Hexagonal Hf4MgN2Se from first principles

Hf4MgN2Se was modelled from Hf4ZnN2S (P-6m2) by replacing Zn by Mg, then replacing S by Se.

VASP relaxed the cell in r2SCAN, with PBE PAW potentials (N, Mg, Se, Hf_pv), a 520 eV cutoff, Gaussian smearing of 0.1 eV. A copy was also relaxed with the machine-learned potential SevenNet-0 and MS0 (VASP).

Computing times, on virtual CPUs of a shared Intel Xeon server
Method | k-points | One run
r2SCAN (VASP) | 14×14×3 | not given
r2SCAN (GPAW) | 14×14×3 | 4.2 min on 8 CPUs
LAK (VASP) | 14×14×3 | not given
MS0 (VASP) | 14×14×3 | not given
SevenNet-0 | n/a | under 1 s on 1 CPU
One run is the wall time to compute the 8-atom cell from scratch, at fixed geometry with those k-points, plus any analysis of its bands, orbitals and charges, which differs between methods.

MS0 is the first meta-GGA “made simple”. The density of states is a broadened average over interpolated bands, and can be 20% or more from the value at the Fermi level itself.

The crystal is hexagonal (P-6m2). Its primitive cell in JSON:
{"lattice_angstrom": [[3.2991, 0.0, 0.0], [-1.6495, 2.8571, 0.0], [0.0, 0.0, 13.7475]], "species": ["N", "N", "Se", "Mg", "Hf", "Hf", "Hf", "Hf"], "fractional": [[0.6667, 0.3333, 0.2702], [0.6667, 0.3333, 0.7298], [0.3333, 0.6667, 0.5], [0.0, 0.0, 0.0], [0.0, 0.0, 0.359], [0.0, 0.0, 0.641], [0.3333, 0.6667, 0.1854], [0.3333, 0.6667, 0.8146]]}

At 0 K, SevenNet-0 finds no imaginary vibration in a supercell of 32 atoms.

Property | r2SCAN | SevenNet-0 | MS0
Formation energy (eV/atom) | −1.242 | −1.196 | −1.112
Volume per atom (Å³) | 16.20 | 16.45 | 16.04
Bulk modulus (GPa) | n/a | 117 | n/a
Density of states at E_F (states/eV per atom) | 0.40 | n/a | 0.39

It has no band gap in r2SCAN, and the states at the Fermi level are mainly Hf d.